Relaxed structures: CuInS2

In CuInS2, a fraction x of the In atoms was replaced by Ga. Every composition used one cell of 8 atoms with 2 of these sites, and the atoms and the lattice relaxed.

Cu2InGaS4 (I-4), relaxed in LDA (Quantum ESPRESSO):
{"group": "I-4", "cell": {"a": 5.318, "c": 10.671}, "sites": [["Cu", "2a", 0, 0, 0], ["Cu", "2c", 0, 0.5, 0.25], ["Ga", "2d", 0, 0.5, 0.75], ["In", "2b", 0, 0, 0.5], ["S", "8g", 0.2304, 0.7651, 0.1314]]}
